Crystal record: NbW3Se6Te2 (Pm)

The starting structure is that of WSe2 (P6_3/mmc), with 1/4 of the W replaced by Nb and 1/4 of the Se replaced by Te in one ordered arrangement.

We optimised the atoms and lattice with plane-wave PBE+D3(BJ) in VASP, keeping the symmetry.

Computing times, on virtual CPUs of a shared server
Method | k-points | One run
PBE+D3(BJ) (VASP) | 5×9×2 | not given
r2SCAN (GPAW) | 5×9×2 | 3.3 min on 8 CPUs
One run is the wall time to compute the 12-atom cell from scratch, at fixed geometry with those k-points, plus any analysis of its bands, orbitals and charges, which differs between methods.

The density of states is a broadened average over interpolated bands, and can be 20% or more from the value at the Fermi level itself. The orbitals' densities at the program's own Fermi level add up to more than the PBE+D3(BJ) density of states. Two such values in three are over 10% too low, and some by half. The k-mesh alone can make changes of about 3% in the density of states, so its trend here is hardly resolved.

The crystal is monoclinic, Pm (No. 6), with a = 5.833 Å, b = 3.372 Å, c = 12.974 Å, β = 90.8°. Its sites are Se 1a (0.323, 0, 0.1310), 1b (0.173, 1/2, 0.6168), 1a (0.328, 0, 0.3874), 1a (0.669, 0, 0.6087), 1b (0.831, 1/2, 0.3841), 1a (0.675, 0, 0.8733); Nb 1b (0.829, 1/2, 0.7410); Te 1b (0.182, 1/2, 0.8856), 1b (0.820, 1/2, 0.1136); W 1b (0.163, 1/2, 0.2587), 1a (0.353, 0, 0.7404), 1a (0.655, 0, 0.2595).

Property | PBE+D3(BJ)
Formation energy (eV/atom) | −0.498
Volume per atom (Å³) | 21.26
Density of states within 0.4 eV of E_F (states/eV per atom) | 0.28

It has no band gap in PBE+D3(BJ), and the states at the Fermi level are mainly W d and Nb d. Local-orbital optB88-vdW in the program CP2K disagrees on the volume per atom, giving 23.32 Å³.